Relaxed structures: CaV2O5

In CaV2O5, one V atom in 8 was replaced by Ag, Cd or Pb. All runs used one cell of 32 atoms, in which the atoms and the lattice relaxed.

Ag substituting for V in CaV2O5 (P21/m), 1 in 8, spin-polarized, relaxed in HSE06:
32
Lattice="-3.5869 0.0718 -5.0338 3.5869 0.0718 -5.0338 0 -11.3893 0.1688" pbc="T T T"
O -0.039 -5.534 -7.746
O 0.033 -9.168 -7.373
O -0.021 -2.048 -7.311
O -1.793 -11.09 -7.191
O 1.793 -11.051 -7.109
O 1.793 -3.876 -7.009
V 0 -7.266 -6.94
V 0.004 -3.871 -6.841
O -1.793 -1.321 -5.682
Ca 0.025 -0.048 -5.733
O 0.011 -6.983 -5.331
O -3.384 -4.177 -5.253
O -0.203 -4.177 -5.253
O 1.793 -9.883 -4.587
O -1.793 -9.961 -4.419
Ca -1.793 -5.716 -4.183
Ca 1.793 -5.484 -4.209
O 1.793 -1.359 -4.222
Ag -1.793 -2.024 -3.718
V 1.793 -9.537 -2.994
V -1.793 -9.636 -2.829
O 0.039 -5.606 -2.713
O -1.793 -7.595 -2.589
O 1.793 -7.606 -2.576
V 1.793 -1.68 -2.583
O 1.793 -3.707 -2.527
O -0.033 -9.24 -2.339
O 0.021 -2.119 -2.277
V 0 -7.338 -1.907
V -0.004 -3.943 -1.807
Ca -0.025 -0.12 -0.699
O -0.011 -7.055 -0.298

Ag substituting for V in CaV2O5 (P21/m), 1 in 8, spin-polarized, relaxed in PBEsol:
32
Lattice="-3.5861 0.0695 -4.8884 3.5861 0.0695 -4.8884 0 -11.3761 0.1597" pbc="T T T"
O -0.103 -5.537 -7.515
O 0.03 -9.14 -7.214
O 0.04 -2.067 -7.094
O -1.793 -11.054 -7.044
O 1.793 -11.076 -6.943
V 0.003 -7.237 -6.738
O 1.793 -3.995 -6.644
V -0.013 -3.876 -6.63
O -1.793 -1.33 -5.541
Ca 0.079 -0.13 -5.545
O 0.065 -6.966 -5.111
O -3.287 -4.137 -5.018
O -0.3 -4.137 -5.018
O 1.793 -9.836 -4.487
O -1.793 -9.965 -4.415
Ca 1.793 -5.326 -4.239
O 1.793 -1.328 -4.221
Ca -1.793 -5.711 -4.044
Ag -1.793 -2.023 -3.595
V 1.793 -9.536 -2.871
V -1.793 -9.623 -2.807
O 0.103 -5.607 -2.626
O -1.793 -7.575 -2.521
O 1.793 -3.671 -2.526
V 1.793 -1.714 -2.55
O 1.793 -7.643 -2.363
O -0.03 -9.21 -2.326
O -0.04 -2.136 -2.205
V -0.003 -7.306 -1.85
V 0.013 -3.945 -1.741
Ca -0.079 -0.199 -0.656
O -0.065 -7.036 -0.223

Ag substituting for V in CaV2O5 (P21/m), 1 in 8, spin-polarized, relaxed in r2SCAN:
32
Lattice="-3.6043 0.0574 -4.917 3.6043 0.0574 -4.917 0 -11.3697 0.1326" pbc="T T T"
O -0.074 -5.552 -7.539
O 0.033 -9.182 -7.259
O 0.008 -2.071 -7.161
O -1.802 -11.076 -7.136
O 1.802 -11.099 -7.057
V -0.001 -7.284 -6.76
O 1.802 -3.95 -6.762
V -0.007 -3.88 -6.663
O -1.802 -1.321 -5.588
Ca 0.061 -0.084 -5.615
O 0.025 -7.009 -5.135
O -3.346 -4.144 -5.053
O -0.258 -4.144 -5.053
O 1.802 -9.819 -4.591
O -1.802 -9.913 -4.461
Ca 1.802 -5.443 -4.17
O 1.802 -1.355 -4.247
Ca -1.802 -5.706 -4.053
Ag -1.802 -2.077 -3.648
V 1.802 -9.519 -2.974
V -1.802 -9.622 -2.846
O 0.074 -5.609 -2.622
V 1.802 -1.698 -2.572
O -1.802 -7.584 -2.521
O 1.802 -7.616 -2.479
O 1.802 -3.694 -2.499
O -0.033 -9.24 -2.342
O -0.008 -2.128 -2.244
V 0.001 -7.341 -1.843
V 0.007 -3.938 -1.746
Ca -0.061 -0.141 -0.698
O -0.025 -7.066 -0.218

Cd substituting for V in CaV2O5 (P21/m), 1 in 8, spin-polarized, relaxed in HSE06:
32
Lattice="-3.5814 0.0957 -5.0459 3.5814 0.0957 -5.0459 0 -11.4112 0.2252" pbc="T T T"
O -0.058 -5.572 -7.668
O 0.017 -9.208 -7.304
O -0.072 -1.907 -7.311
O -1.791 -11.17 -7.201
O 1.791 -11.073 -7.158
V -0.016 -7.275 -6.869
V -0.015 -3.836 -6.844
Ca -0.017 0.038 -5.819
O -1.791 -1.17 -5.393
O -0.024 -7 -5.262
O -0.051 -4.157 -5.238
O 1.791 -9.931 -4.541
O -1.791 -9.841 -4.393
O 1.791 -1.445 -4.364
Ca -1.791 -5.636 -4.064
Ca 1.791 -5.555 -4.145
Cd -1.791 -1.959 -3.552
V 1.791 -9.57 -2.952
V -1.791 -9.626 -2.794
V 1.791 -1.666 -2.753
O 0.058 -5.668 -2.623
O -1.791 -7.65 -2.468
O 1.791 -7.669 -2.549
O -1.791 -3.866 -2.457
O 1.791 -3.663 -2.542
O -0.017 -9.303 -2.258
O 0.072 -2.003 -2.265
V 0.016 -7.371 -1.824
V 0.015 -3.932 -1.798
Ca 0.017 -0.058 -0.773
O 0.024 -7.096 -0.216
O 0.051 -4.253 -0.192

Cd substituting for V in CaV2O5 (P21/m), 1 in 8, spin-polarized, relaxed in PBEsol (doubtful):
32
Lattice="-3.5877 0.0769 -4.8568 3.5877 0.0769 -4.8568 0 -11.4051 0.1737" pbc="T T T"
O -0.073 -5.589 -7.355
O -0.003 -9.204 -7.105
O 1.794 -3.848 -7.111
O -1.794 -11.14 -7.042
O 1.794 -11.15 -6.952
O -0.007 -2.009 -7.046
V -0.007 -7.31 -6.621
V 0.002 -3.873 -6.602
Ca 0.034 0.054 -5.621
O -1.794 -1.239 -5.359
O 0.008 -7.037 -4.989
O -0.071 -4.177 -4.979
O 1.794 -9.86 -4.481
O -1.794 -9.845 -4.469
O 1.794 -1.403 -4.249
Ca 1.794 -5.604 -4.029
Ca -1.794 -5.686 -3.935
Cd -1.794 -1.841 -3.42
V 1.794 -9.579 -2.852
V -1.794 -9.607 -2.839
V 1.794 -1.704 -2.607
O 0.073 -5.666 -2.498
O 1.794 -7.66 -2.41
O -1.794 -7.633 -2.416
O 1.794 -3.703 -2.404
O 0.003 -9.281 -2.248
O 0.007 -2.085 -2.189
V 0.007 -7.387 -1.764
V -0.002 -3.95 -1.745
Ca -0.034 -0.023 -0.764
O -0.008 -7.114 -0.132
O 0.071 -4.253 -0.122

Cd substituting for V in CaV2O5 (P21/m), 1 in 8, spin-polarized, relaxed in r2SCAN:
32
Lattice="-3.5944 0.0892 -4.9145 3.5944 0.0892 -4.9145 0 -11.4051 0.2048" pbc="T T T"
O -0.076 -5.578 -7.404
O 0.024 -9.217 -7.162
O 1.797 -3.813 -7.241
O -0.042 -1.926 -7.16
O -1.797 -11.135 -7.093
O 1.797 -11.119 -7.084
V -0.01 -7.293 -6.652
V -0.021 -3.826 -6.622
Ca 0.016 0.03 -5.697
O -1.797 -1.201 -5.373
O -0.001 -7.037 -5.026
O -0.092 -4.124 -4.993
O 1.797 -9.863 -4.533
O -1.797 -9.816 -4.426
O 1.797 -1.405 -4.344
Ca 1.797 -5.551 -4.024
Ca -1.797 -5.656 -3.927
Cd -1.797 -2.046 -3.542
V 1.797 -9.552 -2.916
V -1.797 -9.625 -2.801
V 1.797 -1.673 -2.7
O 0.076 -5.667 -2.489
O 1.797 -3.653 -2.465
O 1.797 -7.67 -2.431
O -1.797 -7.641 -2.399
O -0.024 -9.306 -2.248
O 0.042 -2.015 -2.246
V 0.01 -7.383 -1.738
V 0.021 -3.915 -1.707
Ca -0.016 -0.059 -0.783
O 0.001 -7.126 -0.111
O 0.092 -4.213 -0.079

Pb substituting for V in CaV2O5 (P21/m), 1 in 8, spin-polarized, relaxed in HSE06:
32
Lattice="-3.6208 0.2137 -5.1281 3.6208 0.2137 -5.1281 0 -11.3454 0.4996" pbc="T T T"
O -0.025 -5.319 -7.669
O -1.81 -3.502 -7.362
O -0.016 -8.959 -7.288
O 1.81 -10.898 -7.189
O -0.048 -1.899 -7.223
V -0.014 -7.063 -6.861
O 1.81 -3.703 -6.847
V 0.017 -3.705 -6.688
Ca -0.02 -10.85 -5.68
O -1.81 -0.862 -5.675
O -0.004 -6.803 -5.248
O -3.402 -4.003 -5.097
O -0.219 -4.003 -5.097
O 1.81 -9.779 -4.476
O -1.81 -9.549 -4.466
O 1.81 -1.695 -4.117
Ca -1.81 -5.634 -4.015
Ca 1.81 -5.381 -4.007
Pb -1.81 -1.793 -3.709
V 1.81 -9.457 -2.861
V -1.81 -9.422 -2.838
O 0.025 -5.533 -2.541
V 1.81 -1.736 -2.509
O -1.81 -7.485 -2.394
O 1.81 -7.511 -2.439
O 0.016 -9.173 -2.16
O 1.81 -11.126 -2.074
O 0.048 -2.113 -2.095
V 0.014 -7.277 -1.733
V -0.017 -3.919 -1.56
Ca 0.02 -11.064 -0.552
O 0.004 -7.017 -0.119

Pb substituting for V in CaV2O5 (P21/m), 1 in 8, spin-polarized, relaxed in r2SCAN:
32
Lattice="-3.6339 0.1909 -5.0277 3.6339 0.1909 -5.0277 0 -11.3458 0.4394" pbc="T T T"
O -0.055 -5.363 -7.511
O -1.817 -3.518 -7.267
O -0.013 -8.995 -7.208
O -0.028 -1.925 -7.101
V -0.013 -7.107 -6.722
O 1.817 -3.768 -6.725
V 0.007 -3.735 -6.568
Ca 0.003 -10.913 -5.611
O -1.817 -0.887 -5.608
O 0.01 -6.852 -5.09
O -3.397 -4.019 -4.954
O -0.237 -4.019 -4.954
O 1.817 -9.731 -4.491
O -1.817 -9.552 -4.495
O 1.817 -1.642 -4.156
Ca 1.817 -5.395 -3.991
Ca -1.817 -5.636 -3.924
Pb -1.817 -1.863 -3.652
V 1.817 -9.463 -2.852
V -1.817 -9.435 -2.852
O 0.055 -5.554 -2.483
V 1.817 -1.741 -2.519
O -1.817 -7.499 -2.358
O 1.817 -7.538 -2.375
O 0.013 -9.186 -2.181
O -1.817 -11.133 -2.097
O 1.817 -11.111 -2.139
O 0.028 -2.116 -2.073
V 0.013 -7.297 -1.694
V -0.007 -3.926 -1.54
Ca -0.003 -11.104 -0.584
O -0.01 -7.043 -0.063
